Cd4H5F3 (P-43m)

This crystal was derived from CaF2 (Fm-3m) by replacing Ca by Cd, then replacing 62.5% of the F by H in an ordered pattern.

How was it computed?
r2SCAN: meta-GGA DFT (our DFT code), gave the structure
PET-MAD-S 1.6: machine-learned potential, relaxed for itself
PBE: plane-wave DFT (GPAW), at the r2SCAN geometry

Computing times, on virtual CPUs of a shared Intel Xeon (Granite Rapids) server
Method | k-points | One run
r2SCAN (our DFT code) | 5×5×5 | not given
r2SCAN (Quantum ESPRESSO) | 5×5×5 | not given
PBE (GPAW) | 5×5×5 | 1.8 min on 2 CPUs
rSCAN (GPAW) | 5×5×5 | 2.1 min on 2 CPUs
PBEsol0 (VASP) | 3×3×3 | not given
PET-MAD-S 1.6 | n/a | under 1 s on 1 CPU
One run is the wall time to compute the 12-atom cell from scratch, at fixed geometry with those k-points, plus any analysis of its bands, orbitals and charges, which differs between methods.

A machine-learned potential finds that this structure, once disturbed, distorts and gains at least 152 meV per atom.

Where are the atoms?
The crystal is cubic (P-43m). Its primitive cell in extended XYZ format, in Å:
12
Lattice="0 -5.2256 0 -5.2256 0 0 0 0 -5.2256" pbc="T T T"
H -1.306 -1.306 -1.306
H -3.919 -1.306 -3.919
H -1.306 -3.919 -3.919
H -3.919 -3.919 -1.306
H -3.919 -1.306 -1.306
F -3.919 -3.919 -3.919
F -1.306 -3.919 -1.306
F -1.306 -1.306 -3.919
Cd -5.17 -0.056 -0.056
Cd -2.668 -0.056 -2.557
Cd -5.17 -2.557 -2.557
Cd -2.668 -2.557 -0.056

What is known of its stability?
At 0 K, r2SCAN finds it unstable, with imaginary vibration at the zone centre (down to 717i cm⁻¹).

What does the calculation predict?
Band gap (eV): r2SCAN gives 1.37, PBE gives 0.82
Formation energy (eV/atom): r2SCAN gives −0.629, PET-MAD-S 1.6 gives −0.567
Volume per atom (Å³): r2SCAN gives 11.89, PET-MAD-S 1.6 gives 11.88
Harmonic-mean electron mass (m_e): r2SCAN gives 0.342, PBE gives 0.321

In r2SCAN the gap is indirect; the valence edge is mainly H s; the conduction edge is mainly Cd s. In Quantum ESPRESSO, r2SCAN gives a band gap of 1.24 eV.